Relaxed structures: CV2

In CV2, one V atom in 18 was replaced by Ag, Cd or In. All runs used one cell of 27 atoms, in which the atoms and the lattice relaxed.

Ag substituting for V in CV2 (P-3m1), 1 in 18, relaxed in r2SCAN:
{"group": "R3m", "cell": {"a": 8.68, "c": 13.588}, "sites": [["Ag", "3a", 0, 0, 0.0151], ["C", "9b", 0.2168, 0.4335, 0.7848], ["C", "9b", 0.2214, 0.4427, 0.1115], ["C", "9b", 0.2218, 0.4436, 0.4421], ["V", "3a", 0, 0, 0.3632], ["V", "3a", 0, 0, 0.6896], ["V", "9b", 0.1085, 0.217, 0.8596], ["V", "9b", 0.1105, 0.5553, 0.1947], ["V", "9b", 0.1106, 0.2212, 0.1965], ["V", "18c", 0.0025, 0.3356, 0.6941]]}

Ag substituting for V in CV2 (P-3m1), 1 in 18, relaxed in PBEsol:
{"group": "R3m", "cell": {"a": 8.626, "c": 13.503}, "sites": [["Ag", "3a", 0, 0, 0.016], ["C", "9b", 0.2172, 0.4344, 0.7842], ["C", "9b", 0.2213, 0.4426, 0.1116], ["C", "9b", 0.2218, 0.4436, 0.442], ["V", "3a", 0, 0, 0.3634], ["V", "3a", 0, 0, 0.6897], ["V", "9b", 0.1081, 0.2162, 0.8596], ["V", "9b", 0.1106, 0.2211, 0.1964], ["V", "9b", 0.1108, 0.5554, 0.1946], ["V", "18c", 0.0024, 0.3354, 0.6943]]}

Ag substituting for V in CV2 (P-3m1), 1 in 18, relaxed in HSE06:
{"group": "R3m", "cell": {"a": 8.612, "c": 13.483}, "sites": [["Ag", "3a", 0, 0, 0.6831], ["C", "9b", 0.2162, 0.4324, 0.4518], ["C", "9b", 0.2215, 0.443, 0.7783], ["C", "9b", 0.2218, 0.4437, 0.1083], ["V", "3a", 0, 0, 0.0301], ["V", "3a", 0, 0, 0.3553], ["V", "9b", 0.1083, 0.2166, 0.5261], ["V", "9b", 0.1099, 0.5549, 0.8614], ["V", "9b", 0.111, 0.222, 0.8636], ["V", "18c", 0.0004, 0.3308, 0.6938]]}

Cd substituting for V in CV2 (P-3m1), 1 in 18, relaxed in r2SCAN:
{"group": "R3m", "cell": {"a": 8.698, "c": 13.645}, "sites": [["C", "9b", 0.2166, 0.4332, 0.7853], ["C", "9b", 0.2216, 0.4433, 0.112], ["C", "9b", 0.2219, 0.4437, 0.4421], ["Cd", "3a", 0, 0, 0.0113], ["V", "3a", 0, 0, 0.3639], ["V", "3a", 0, 0, 0.6894], ["V", "9b", 0.1095, 0.219, 0.8581], ["V", "9b", 0.1103, 0.5551, 0.1951], ["V", "9b", 0.1109, 0.2218, 0.1966], ["V", "18c", 0.0003, 0.3319, 0.028]]}

Cd substituting for V in CV2 (P-3m1), 1 in 18, relaxed in PBEsol:
{"group": "R3m", "cell": {"a": 8.645, "c": 13.565}, "sites": [["C", "9b", 0.2169, 0.4338, 0.7848], ["C", "9b", 0.2216, 0.4432, 0.1121], ["C", "9b", 0.2218, 0.4437, 0.442], ["Cd", "3a", 0, 0, 0.0118], ["V", "3a", 0, 0, 0.3642], ["V", "3a", 0, 0, 0.6897], ["V", "9b", 0.1091, 0.2182, 0.8581], ["V", "9b", 0.1104, 0.5552, 0.1949], ["V", "9b", 0.1107, 0.2215, 0.1965], ["V", "18c", 0.0002, 0.332, 0.0282]]}

Cd substituting for V in CV2 (P-3m1), 1 in 18, relaxed in HSE06:
{"group": "R3m", "cell": {"a": 8.626, "c": 13.542}, "sites": [["C", "9b", 0.2161, 0.4322, 0.4525], ["C", "9b", 0.2217, 0.4435, 0.7788], ["C", "9b", 0.2219, 0.4437, 0.1082], ["Cd", "3a", 0, 0, 0.6791], ["V", "3a", 0, 0, 0.0307], ["V", "3a", 0, 0, 0.3547], ["V", "9b", 0.1092, 0.2185, 0.5247], ["V", "9b", 0.1098, 0.5549, 0.8618], ["V", "9b", 0.1105, 0.5553, 0.5306], ["V", "18c", 0.0009, 0.3315, 0.6943]]}

In substituting for V in CV2 (P-3m1), 1 in 18, relaxed in r2SCAN:
{"group": "R3m", "cell": {"a": 8.706, "c": 13.669}, "sites": [["C", "9b", 0.2171, 0.4342, 0.7841], ["C", "9b", 0.2219, 0.4439, 0.1123], ["C", "9b", 0.2221, 0.4442, 0.4427], ["In", "3a", 0, 0, 0.0093], ["V", "3a", 0, 0, 0.3641], ["V", "3a", 0, 0, 0.6902], ["V", "9b", 0.1106, 0.5553, 0.1956], ["V", "9b", 0.1106, 0.2213, 0.8576], ["V", "9b", 0.1108, 0.2215, 0.1963], ["V", "18c", 0.0001, 0.3342, 0.6951]]}

In substituting for V in CV2 (P-3m1), 1 in 18, relaxed in PBEsol:
{"group": "R3m", "cell": {"a": 8.654, "c": 13.594}, "sites": [["C", "9b", 0.2173, 0.4346, 0.7837], ["C", "9b", 0.2219, 0.4438, 0.1125], ["C", "9b", 0.2221, 0.4442, 0.4427], ["In", "3a", 0, 0, 0.0092], ["V", "3a", 0, 0, 0.3645], ["V", "3a", 0, 0, 0.6906], ["V", "9b", 0.1104, 0.2208, 0.8575], ["V", "9b", 0.1105, 0.5552, 0.1954], ["V", "9b", 0.1106, 0.2212, 0.1962], ["V", "18c", 0.0008, 0.3334, 0.0286]]}

In substituting for V in CV2 (P-3m1), 1 in 18, relaxed in HSE06:
{"group": "R3m", "cell": {"a": 8.634, "c": 13.56}, "sites": [["C", "9b", 0.2166, 0.4331, 0.4514], ["C", "9b", 0.222, 0.444, 0.7791], ["C", "9b", 0.2221, 0.4442, 0.1088], ["In", "3a", 0, 0, 0.6769], ["V", "3a", 0, 0, 0.0308], ["V", "3a", 0, 0, 0.3554], ["V", "9b", 0.1101, 0.2202, 0.5242], ["V", "9b", 0.1103, 0.5551, 0.8624], ["V", "9b", 0.111, 0.5555, 0.5301], ["V", "18c", 0.0005, 0.335, 0.3615]]}
